Relaxed structures from a DFT study of interstitial Cl in Ga2O3 (R-3c)

They can include metastable forms and reference structures, such as a clean host or a free molecule. Learned potentials proposed many of the starting structures, and made any amorphous part.

A periodic cell (ClGa32O48, charge +3), relaxed in DD-RSH-CAM:
81
Lattice="-4.9855 -8.6352 0 -9.971 0 0 -4.9855 -2.8784 -8.9624" pbc="T T T"
Ga -7.478 -4.32 -8.888
Ga -14.988 -8.66 -8.636
Ga -9.936 -8.652 -8.637
Ga -12.468 -4.282 -8.634
O -11.753 -8.65 -7.929
O -14.085 -7.083 -7.925
O -11.554 -5.852 -7.926
O -13.957 -10.076 -7.842
O -8.975 -10.076 -7.842
O -16.7 -8.777 -7.841
O -9.225 -7.051 -7.842
O -6.57 -5.665 -7.757
O -14.209 -4.464 -7.841
O -9.092 -4.43 -7.753
O -6.767 -2.856 -7.758
O -11.716 -2.736 -7.842
Ga -7.483 -7.235 -7.048
Ga -10.002 -2.857 -7.047
Ga -4.951 -2.865 -7.049
Ga -12.465 -7.198 -6.794
Ga -17.449 -10.077 -6.424
Ga -12.492 -10.027 -6.415
Ga -14.899 -5.761 -6.415
Ga -10.003 -5.81 -6.415
Ga -7.482 -4.321 -6.173
O -10.733 -10.171 -5.681
O -15.903 -7.212 -5.681
O -8.247 -5.919 -5.655
O -10.757 -4.217 -5.682
O -5.714 -4.186 -5.658
O -8.479 -2.856 -5.654
O -15.708 -10.2 -5.615
O -13.219 -8.506 -5.561
O -8.243 -8.51 -5.615
O -10.957 -7.2 -5.558
O -13.217 -5.894 -5.559
O -13.441 -2.888 -5.615
Ga -9.982 -8.654 -4.763
Ga -14.964 -8.618 -4.762
Ga -12.444 -4.322 -4.763
Ga -7.507 -7.254 -4.268
Ga -4.923 -2.878 -4.269
Ga -10.006 -2.826 -4.267
Ga -12.463 -7.198 -4.064
O -6.49 -8.64 -3.401
O -9.204 -7.305 -3.36
O -6.598 -5.834 -3.365
O -9.229 -4.31 -3.352
Cl -7.479 -4.321 -3.359
O -4.026 -4.319 -3.362
O -11.715 -3.013 -3.4
O -6.609 -2.807 -3.364
O -9.205 -1.327 -3.36
O -4.233 -1.301 -3.402
O -11.475 -8.636 -3.321
O -14.199 -7.336 -3.319
O -11.715 -5.622 -3.321
Ga -2.494 -1.44 -2.657
Ga -10.005 -5.81 -2.453
Ga -4.921 -5.762 -2.454
Ga -7.51 -1.386 -2.452
Ga -9.98 -8.656 -1.959
Ga -14.969 -8.622 -1.959
Ga -12.443 -4.317 -1.959
O -8.233 -8.773 -1.162
O -3.247 -2.749 -1.161
O -10.956 -1.441 -1.161
O -13.228 -8.769 -1.105
O -10.725 -7.078 -1.107
O -13.441 -5.752 -1.106
O -8.478 -5.784 -1.065
O -5.71 -4.455 -1.067
O -8.244 -2.725 -1.064
O -5.749 -7.109 -1.039
O -10.756 -4.427 -1.039
O -5.931 -1.429 -1.04
Ga -7.477 -4.322 -0.545
Ga -7.507 -7.251 -0.307
Ga -12.464 -7.198 -0.297
Ga -4.927 -2.88 -0.307
Ga -10 -2.832 -0.307

A periodic cell (ClGa32O48, charge +2, net moment 1 μB), relaxed in DD-RSH-CAM:
81
Lattice="-4.9855 -8.6352 0 -9.971 0 0 -4.9855 -2.8784 -8.9624" pbc="T T T"
Ga -14.966 -8.69 -8.751
Ga -10.004 -8.65 -8.66
Ga -12.427 -4.366 -8.679
Ga -7.503 -4.409 -8.624
O -14.234 -4.354 -7.957
O -9.081 -10.216 -7.949
O -13.969 -10.098 -7.865
O -16.697 -8.827 -7.866
O -11.723 -8.811 -7.857
O -14.227 -7.117 -7.856
O -9.23 -7.119 -7.854
O -11.476 -5.798 -7.866
O -9.228 -4.532 -7.855
O -11.701 -2.794 -7.87
O -6.588 -2.822 -7.937
O -6.501 -5.83 -7.822
Ga -7.513 -7.261 -7.055
Ga -12.452 -7.221 -7.08
Ga -9.949 -2.948 -7.089
Ga -4.975 -2.925 -6.798
Ga -17.45 -10.159 -6.487
Ga -12.416 -10.132 -6.486
Ga -14.98 -5.783 -6.464
Ga -9.969 -5.799 -6.437
O -8.396 -2.98 -5.756
O -15.693 -10.3 -5.734
O -8.243 -8.594 -5.668
O -13.15 -8.531 -5.697
O -15.983 -7.229 -5.672
O -13.217 -5.884 -5.711
O -10.734 -10.255 -5.583
O -10.935 -7.25 -5.63
O -8.233 -5.93 -5.618
O -5.715 -4.251 -5.588
O -10.729 -4.237 -5.618
O -13.426 -2.905 -5.586
Ga -14.923 -8.669 -5.441
Ga -9.943 -8.697 -4.78
Ga -12.466 -4.367 -4.786
Ga -7.46 -4.34 -4.785
Ga -12.332 -7.232 -4.256
Ga -9.956 -3.005 -4.259
Ga -7.562 -7.141 -4.234
Ga -4.973 -2.935 -4.082
O -14.127 -7.024 -3.634
O -8.869 -1.587 -3.603
O -11.481 -8.665 -3.364
O -9.272 -7.354 -3.403
O -6.717 -5.653 -3.368
O -11.695 -5.643 -3.409
O -8.975 -4.386 -3.405
O -3.984 -4.362 -3.353
O -11.687 -3.002 -3.369
Cl -15.25 -9.099 -3.271
O -6.687 -3.088 -3.345
O -4.259 -1.352 -3.344
O -6.89 -8.468 -3.138
Ga -9.976 -5.789 -2.585
Ga -5.023 -5.777 -2.476
Ga -7.412 -1.496 -2.505
Ga -2.576 -1.512 -2.455
Ga -9.976 -8.664 -1.964
Ga -12.481 -4.381 -1.978
Ga -7.49 -4.347 -1.977
O -10.72 -7.103 -1.15
O -8.48 -5.785 -1.16
O -10.747 -4.518 -1.157
O -13.201 -8.796 -1.096
O -5.766 -7.092 -1.067
O -13.456 -5.809 -1.126
O -5.758 -4.498 -1.122
O -8.251 -2.806 -1.107
O -3.266 -2.825 -1.129
O -5.97 -1.485 -1.135
O -8.308 -8.834 -1.028
O -11.006 -1.542 -1.001
Ga -14.963 -8.694 -0.518
Ga -12.419 -7.213 -0.337
Ga -7.551 -7.215 -0.349
Ga -9.983 -3.009 -0.318
Ga -4.995 -2.932 -0.31

A periodic cell (ClGa32O48, charge +1), relaxed in DD-RSH-CAM:
81
Lattice="-4.9855 -8.6352 0 -9.971 0 0 -4.9855 -2.8784 -8.9624" pbc="T T T"
Ga -14.967 -8.625 -8.709
Ga -9.866 -8.553 -8.728
Ga -12.478 -4.307 -8.718
Ga -7.356 -4.383 -8.526
O -6.734 -2.629 -7.959
O -8.97 -10.046 -7.889
O -16.683 -8.777 -7.894
O -14.131 -7.073 -7.91
O -9.162 -7.017 -7.88
O -6.431 -5.86 -7.888
O -11.447 -5.718 -7.919
O -14.214 -4.445 -7.873
O -9.156 -4.425 -7.867
O -11.701 -2.748 -7.903
O -13.972 -10.004 -7.831
O -11.584 -8.668 -7.84
Ga -12.386 -7.16 -7.057
Ga -9.973 -2.853 -7.067
Ga -4.99 -2.817 -7.13
Ga -7.457 -7.24 -7.025
Ga -17.455 -10.1 -6.479
Ga -14.86 -5.918 -6.528
Ga -9.952 -5.746 -6.48
Ga -12.493 -10.085 -6.379
O -6.307 -3.958 -6.117
O -10.729 -10.206 -5.65
O -8.229 -8.524 -5.657
O -15.944 -7.252 -5.654
O -10.931 -7.193 -5.668
O -13.148 -5.935 -5.668
O -10.746 -4.199 -5.668
O -13.478 -2.897 -5.657
O -15.758 -10.211 -5.64
O -13.241 -8.508 -5.636
O -8.242 -5.908 -5.614
O -8.556 -2.843 -5.621
O -5.382 -4.596 -5.25
Ga -9.963 -8.636 -4.915
Ga -14.982 -8.659 -4.811
Ga -12.474 -4.346 -4.835
Ga -7.631 -4.32 -4.755
Ga -12.517 -7.195 -4.253
Ga -10.02 -2.877 -4.268
Ga -7.513 -7.207 -4.211
Ga -4.958 -2.886 -4.187
O -11.624 -8.697 -3.481
O -9.302 -7.325 -3.454
O -6.747 -3.043 -3.455
O -6.54 -8.661 -3.391
O -14.244 -7.321 -3.408
O -11.734 -5.649 -3.415
O -9.044 -4.303 -3.395
O -11.71 -3.06 -3.439
O -9.288 -1.321 -3.397
O -4.257 -1.309 -3.433
O -6.8 -5.658 -3.335
O -3.969 -4.317 -3.333
Ga -2.487 -1.554 -2.684
Ga -5.017 -5.754 -2.588
Ga -10.013 -5.746 -2.594
Ga -7.585 -1.509 -2.594
Ga -10.307 -8.602 -2.177
Ga -14.996 -8.618 -1.975
Ga -12.484 -4.345 -1.972
Ga -7.472 -4.327 -1.976
O -13.253 -8.771 -1.161
Cl -8.347 -8.633 -1.158
O -10.794 -7.052 -1.209
O -5.717 -7.017 -1.16
O -10.733 -4.456 -1.178
O -5.728 -4.413 -1.167
O -8.249 -2.757 -1.188
O -3.229 -2.734 -1.175
O -6.02 -1.446 -1.208
O -13.439 -5.759 -1.142
O -8.468 -5.708 -1.121
O -10.974 -1.438 -1.131
Ga -9.966 -2.891 -0.377
Ga -4.966 -2.827 -0.36
Ga -12.478 -7.201 -0.331
Ga -7.34 -6.903 -0.175

A periodic cell (ClGa32O48, net moment 1 μB), relaxed in DD-RSH-CAM:
81
Lattice="-4.9855 -8.6352 0 -9.971 0 0 -4.9855 -2.8784 -8.9624" pbc="T T T"
Ga -14.975 -8.606 -8.7
Ga -9.874 -8.554 -8.723
Ga -12.479 -4.316 -8.723
Ga -7.289 -4.31 -8.289
O -11.715 -11.103 -8.029
O -6.476 -5.968 -8.011
O -8.981 -10.053 -7.87
O -16.689 -8.8 -7.885
O -11.618 -8.607 -7.865
O -14.174 -7.045 -7.896
O -9.173 -7.022 -7.873
O -11.441 -5.705 -7.914
O -14.207 -4.435 -7.879
O -11.708 -2.759 -7.894
O -14.008 -9.991 -7.824
O -9.142 -4.418 -7.849
Ga -12.443 -7.114 -7.068
Ga -9.978 -2.848 -7.056
Ga -5.022 -2.819 -7.105
Ga -7.461 -7.263 -7.03
Ga -17.463 -10.122 -6.468
Ga -14.967 -5.762 -6.482
Ga -9.949 -5.754 -6.471
O -6.407 -4.068 -6.514
Ga -12.506 -10.059 -6.436
O -10.752 -10.242 -5.66
O -8.24 -8.542 -5.656
O -15.958 -7.228 -5.651
O -10.94 -7.202 -5.667
O -13.179 -5.907 -5.68
O -10.732 -4.201 -5.666
O -15.751 -10.215 -5.639
O -13.247 -8.502 -5.641
O -8.229 -5.918 -5.616
O -13.476 -2.917 -5.638
O -8.511 -2.843 -5.623
O -5.406 -4.636 -4.954
Ga -9.976 -8.66 -4.91
Ga -7.451 -4.322 -4.87
Ga -14.988 -8.65 -4.816
Ga -12.456 -4.35 -4.808
Ga -12.516 -7.197 -4.273
Ga -9.966 -2.903 -4.263
Ga -7.519 -7.212 -4.2
Ga -4.948 -2.907 -4.17
O -11.611 -8.698 -3.483
O -9.303 -7.334 -3.452
O -6.539 -8.673 -3.386
O -14.234 -7.327 -3.412
O -11.719 -5.667 -3.434
O -8.997 -4.329 -3.426
O -11.672 -3.054 -3.441
O -6.749 -3.024 -3.436
O -9.278 -1.322 -3.401
O -4.256 -1.318 -3.444
O -6.815 -5.722 -3.258
O -3.918 -4.328 -3.284
Ga -5.013 -5.76 -2.59
Ga -10 -5.739 -2.61
Ga -2.478 -1.577 -2.636
Ga -7.583 -1.504 -2.59
Ga -10.291 -8.599 -2.171
Ga -14.999 -8.63 -1.971
Ga -7.482 -4.316 -2.027
Ga -12.48 -4.351 -1.943
O -13.248 -8.77 -1.164
O -10.8 -7.059 -1.21
O -5.686 -7.003 -1.17
O -10.72 -4.474 -1.21
O -5.731 -4.406 -1.173
O -8.258 -2.757 -1.189
O -3.252 -2.758 -1.225
O -6.016 -1.442 -1.199
Cl -8.35 -8.655 -1.128
O -13.427 -5.767 -1.113
O -8.486 -5.686 -1.122
O -10.966 -1.424 -1.103
Ga -9.979 -2.902 -0.368
Ga -4.943 -2.827 -0.37
Ga -12.473 -7.21 -0.319
Ga -7.333 -6.849 -0.238

A periodic cell (ClGa32O48, charge -1), relaxed in DD-RSH-CAM:
81
Lattice="-4.9855 -8.6352 0 -9.971 0 0 -4.9855 -2.8784 -8.9624" pbc="T T T"
Ga -9.867 -8.562 -8.812
Ga -14.967 -8.593 -8.678
Ga -12.479 -4.315 -8.73
Ga -7.282 -4.322 -8.271
O -6.546 -6.026 -8.104
O -11.736 -11.069 -8.022
O -8.981 -10.061 -7.867
O -16.675 -8.818 -7.858
O -11.625 -8.577 -7.892
O -14.199 -7.028 -7.871
O -9.198 -7.033 -7.892
O -11.449 -5.704 -7.918
O -14.184 -4.422 -7.897
O -9.15 -4.418 -7.851
O -11.71 -2.768 -7.886
O -14.029 -9.994 -7.805
Ga -7.469 -7.267 -7.055
Ga -12.477 -7.099 -7.076
Ga -9.979 -2.855 -7.052
Ga -5.044 -2.822 -7.138
O -6.337 -4.189 -6.614
Ga -17.477 -10.14 -6.466
Ga -12.51 -10.044 -6.471
Ga -9.956 -5.762 -6.485
Ga -15.021 -5.657 -6.329
O -10.767 -10.267 -5.669
O -8.258 -8.554 -5.657
O -10.953 -7.208 -5.678
O -13.198 -5.87 -5.664
O -10.719 -4.203 -5.668
O -15.748 -10.221 -5.642
O -13.25 -8.491 -5.65
O -15.975 -7.22 -5.645
O -8.234 -5.925 -5.633
O -13.494 -2.946 -5.625
O -8.469 -2.86 -5.635
Ga -10.003 -8.688 -4.918
Ga -7.37 -4.335 -4.938
Ga -14.994 -8.647 -4.824
Ga -12.418 -4.334 -4.756
O -5.485 -4.74 -4.648
Ga -12.505 -7.186 -4.28
Ga -9.917 -2.902 -4.262
Ga -7.557 -7.244 -4.208
Ga -4.936 -2.952 -4.146
O -11.612 -8.698 -3.495
O -9.331 -7.356 -3.462
O -6.537 -8.683 -3.395
O -14.242 -7.291 -3.437
O -11.683 -5.686 -3.448
O -8.993 -4.334 -3.425
O -11.606 -3.027 -3.441
O -6.762 -3 -3.413
O -9.262 -1.296 -3.419
O -4.258 -1.332 -3.444
O -3.775 -4.267 -3.232
O -6.949 -5.841 -3.143
Ga -5.085 -5.65 -2.882
Ga -9.989 -5.743 -2.603
Ga -2.457 -1.586 -2.63
Ga -7.586 -1.494 -2.584
Ga -10.286 -8.603 -2.183
Ga -14.997 -8.587 -1.968
Ga -7.511 -4.313 -2.04
Ga -12.46 -4.343 -1.86
O -13.238 -8.755 -1.184
O -10.79 -7.071 -1.208
O -5.664 -6.99 -1.163
O -10.699 -4.476 -1.211
O -5.719 -4.392 -1.249
O -8.266 -2.752 -1.182
O -3.251 -2.726 -1.216
O -6.013 -1.432 -1.193
Cl -8.343 -8.646 -1.128
O -13.364 -5.761 -1.067
O -8.509 -5.675 -1.087
O -10.947 -1.403 -1.096
Ga -4.946 -2.833 -0.38
Ga -12.456 -7.209 -0.312
Ga -7.307 -6.832 -0.27
Ga -9.979 -2.891 -0.315

A periodic cell (ClGa32O48, charge +4, net moment 1 μB), relaxed in HSE06:
81
Lattice="-4.9855 -8.6352 0 -9.971 0 0 -4.9855 -2.8784 -8.9624" pbc="T T T"
Ga -7.478 -4.319 -8.912
Ga -14.979 -8.664 -8.606
Ga -9.936 -8.645 -8.616
Ga -12.477 -4.285 -8.63
O -8.981 -10.08 -7.858
O -11.75 -8.646 -7.92
O -14.091 -7.085 -7.903
O -9.231 -7.033 -7.863
O -11.562 -5.85 -7.919
O -13.946 -10.077 -7.819
O -16.699 -8.772 -7.847
O -6.561 -5.671 -7.788
O -14.216 -4.466 -7.841
O -6.764 -2.852 -7.773
O -11.728 -2.739 -7.838
O -9.078 -4.419 -7.749
Ga -7.489 -7.227 -7.084
Ga -10.006 -2.857 -7.082
Ga -4.958 -2.865 -7.065
Ga -12.466 -7.197 -6.766
Ga -17.457 -10.076 -6.429
Ga -12.498 -10.022 -6.392
Ga -14.9 -5.752 -6.408
Ga -10.007 -5.812 -6.425
Ga -7.489 -4.319 -6.226
O -10.741 -10.181 -5.688
O -15.929 -7.182 -5.655
O -8.246 -5.921 -5.671
O -10.731 -4.205 -5.665
O -15.709 -10.177 -5.636
O -8.277 -8.518 -5.644
O -10.955 -7.192 -5.55
O -5.736 -4.19 -5.636
O -13.429 -2.9 -5.622
O -8.459 -2.864 -5.607
O -13.226 -8.502 -5.533
O -13.22 -5.89 -5.542
Ga -10.011 -8.665 -4.77
Ga -14.983 -8.598 -4.782
Ga -12.429 -4.325 -4.772
Ga -7.561 -7.282 -4.317
Ga -4.898 -2.897 -4.291
Ga -9.997 -2.802 -4.322
Ga -12.479 -7.184 -4.043
O -9.094 -4.539 -3.497
O -6.497 -8.604 -3.416
O -9.206 -7.328 -3.355
O -6.755 -5.688 -3.413
O -4.01 -4.333 -3.364
O -11.66 -3.026 -3.408
O -9.208 -1.352 -3.369
O -4.213 -1.303 -3.413
O -11.481 -8.617 -3.318
O -14.239 -7.304 -3.323
O -11.692 -5.619 -3.318
O -6.411 -2.706 -3.198
Cl -7.581 -4.379 -3.137
Ga -2.471 -1.443 -2.687
Ga -7.53 -1.358 -2.467
Ga -10.039 -5.891 -2.407
Ga -4.9 -5.734 -2.424
Ga -9.964 -8.687 -1.957
Ga -14.984 -8.601 -1.954
Ga -12.424 -4.316 -1.954
O -8.223 -8.77 -1.172
O -3.241 -2.75 -1.188
O -10.955 -1.436 -1.189
O -13.246 -8.765 -1.117
O -10.72 -7.117 -1.078
O -5.766 -7.068 -1.085
O -8.48 -5.791 -1.05
O -13.42 -5.741 -1.098
O -5.723 -4.464 -1.081
O -10.716 -4.435 -1.081
O -8.255 -2.738 -1.077
O -5.925 -1.425 -1.019
Ga -7.482 -4.322 -0.455
Ga -7.503 -7.259 -0.298
Ga -12.468 -7.205 -0.3
Ga -4.924 -2.885 -0.339
Ga -10.01 -2.827 -0.313

A periodic cell (ClGa32O48, charge +4, atomic moments summing to 0.9 μB), relaxed in r2SCAN:
81
Lattice="-4.9855 -8.6352 0 -9.971 0 0 -4.9855 -2.8784 -8.9624" pbc="T T T"
Ga -7.477 -4.319 -8.909
Ga -14.982 -8.668 -8.61
Ga -9.931 -8.648 -8.623
Ga -12.476 -4.279 -8.642
O -8.977 -10.082 -7.86
O -11.75 -8.65 -7.919
O -14.094 -7.084 -7.904
O -9.234 -7.032 -7.861
O -11.562 -5.848 -7.92
O -13.943 -10.078 -7.818
O -16.701 -8.776 -7.847
O -6.56 -5.674 -7.787
O -14.216 -4.47 -7.844
O -6.763 -2.852 -7.771
O -11.731 -2.738 -7.839
O -9.081 -4.421 -7.749
Ga -7.492 -7.234 -7.077
Ga -10.013 -2.856 -7.074
Ga -4.952 -2.864 -7.057
Ga -12.467 -7.199 -6.768
Ga -17.46 -10.078 -6.43
Ga -12.497 -10.021 -6.391
Ga -14.9 -5.754 -6.412
Ga -10.013 -5.81 -6.427
Ga -7.489 -4.32 -6.227
O -10.738 -10.182 -5.687
O -15.932 -7.183 -5.657
O -8.25 -5.921 -5.659
O -10.735 -4.202 -5.667
O -15.711 -10.18 -5.635
O -8.278 -8.517 -5.645
O -5.734 -4.192 -5.624
O -13.432 -2.899 -5.618
O -8.46 -2.861 -5.595
O -13.227 -8.502 -5.528
O -10.958 -7.191 -5.546
O -13.22 -5.89 -5.54
Ga -10.008 -8.66 -4.767
Ga -14.984 -8.605 -4.78
Ga -12.436 -4.322 -4.765
Ga -7.556 -7.27 -4.317
Ga -4.912 -2.893 -4.279
Ga -9.995 -2.811 -4.316
Ga -12.481 -7.184 -4.046
O -9.107 -4.528 -3.506
O -6.496 -8.597 -3.411
O -9.203 -7.321 -3.354
O -6.735 -5.681 -3.418
O -4.009 -4.331 -3.362
O -11.66 -3.029 -3.401
O -9.212 -1.347 -3.369
O -4.215 -1.297 -3.411
O -11.476 -8.62 -3.321
O -14.243 -7.305 -3.328
O -11.69 -5.615 -3.321
O -6.43 -2.735 -3.2
Cl -7.576 -4.36 -3.132
Ga -2.471 -1.442 -2.683
Ga -7.523 -1.373 -2.478
Ga -10.034 -5.883 -2.41
Ga -4.906 -5.735 -2.426
Ga -9.962 -8.681 -1.961
Ga -14.978 -8.605 -1.958
Ga -12.426 -4.316 -1.955
O -8.221 -8.771 -1.175
O -3.239 -2.748 -1.191
O -10.955 -1.436 -1.192
O -13.243 -8.768 -1.122
O -10.716 -7.118 -1.077
O -5.764 -7.067 -1.084
O -8.478 -5.793 -1.065
O -13.417 -5.742 -1.098
O -5.719 -4.464 -1.09
O -10.714 -4.439 -1.081
O -8.256 -2.739 -1.091
O -5.924 -1.424 -1.019
Ga -7.48 -4.323 -0.453
Ga -7.502 -7.262 -0.295
Ga -12.466 -7.208 -0.303
Ga -4.92 -2.882 -0.334
Ga -10.012 -2.828 -0.313

A periodic cell (ClGa32O48, charge +4, atomic moments summing to 0.9 μB), relaxed in r2SCAN:
81
Lattice="-4.9855 -8.6352 0 -9.971 0 0 -4.9855 -2.8784 -8.9624" pbc="T T T"
Ga -7.478 -4.321 -8.931
Ga -14.987 -8.662 -8.619
Ga -9.935 -8.649 -8.624
Ga -12.472 -4.282 -8.62
O -11.754 -8.647 -7.924
O -14.086 -7.084 -7.916
O -11.557 -5.851 -7.917
O -13.942 -10.076 -7.841
O -8.976 -10.074 -7.839
O -16.701 -8.776 -7.838
O -9.236 -7.036 -7.845
O -6.58 -5.661 -7.765
O -14.218 -4.477 -7.842
O -9.085 -4.424 -7.762
O -6.768 -2.867 -7.764
O -11.719 -2.737 -7.836
Ga -7.492 -7.236 -7.062
Ga -10.002 -2.853 -7.061
Ga -4.95 -2.868 -7.062
Ga -12.467 -7.197 -6.771
Ga -17.452 -10.076 -6.424
Ga -12.499 -10.019 -6.404
Ga -14.893 -5.759 -6.408
Ga -10.007 -5.815 -6.408
Ga -7.479 -4.318 -6.297
O -10.743 -10.194 -5.665
O -15.926 -7.187 -5.659
O -10.729 -4.207 -5.66
O -15.704 -10.178 -5.628
O -8.268 -8.514 -5.627
O -8.25 -5.905 -5.635
O -5.722 -4.195 -5.631
O -13.426 -2.903 -5.628
O -8.469 -2.86 -5.631
O -13.225 -8.502 -5.538
O -10.959 -7.201 -5.538
O -13.215 -5.89 -5.539
Ga -10.001 -8.663 -4.761
Ga -14.972 -8.6 -4.762
Ga -12.427 -4.327 -4.762
Ga -7.538 -7.268 -4.292
Ga -4.896 -2.89 -4.29
Ga -10.004 -2.794 -4.291
Ga -12.465 -7.194 -4.041
Cl -7.479 -4.32 -3.561
O -6.499 -8.614 -3.403
O -9.213 -7.31 -3.361
O -4.022 -4.323 -3.362
O -11.687 -3.02 -3.403
O -9.207 -1.321 -3.359
O -4.248 -1.318 -3.403
O -11.49 -8.662 -3.313
O -14.225 -7.305 -3.316
O -6.691 -5.794 -3.296
O -11.681 -5.616 -3.312
O -9.141 -4.296 -3.322
O -6.611 -2.862 -3.327
Ga -2.493 -1.442 -2.681
Ga -9.992 -5.836 -2.417
Ga -4.914 -5.736 -2.421
Ga -7.535 -1.388 -2.42
Ga -9.988 -8.666 -1.953
Ga -14.976 -8.607 -1.954
Ga -12.43 -4.319 -1.952
O -8.234 -8.77 -1.188
O -3.251 -2.752 -1.187
O -10.953 -1.442 -1.187
O -13.248 -8.764 -1.091
O -10.722 -7.096 -1.087
O -8.473 -5.78 -1.089
O -13.428 -5.739 -1.09
O -10.735 -4.433 -1.052
O -5.723 -4.446 -1.098
O -8.248 -2.738 -1.092
O -5.753 -7.088 -1.046
O -5.949 -1.438 -1.046
Ga -7.48 -4.323 -0.485
Ga -7.512 -7.252 -0.317
Ga -12.467 -7.199 -0.295
Ga -4.929 -2.881 -0.32
Ga -10 -2.829 -0.318
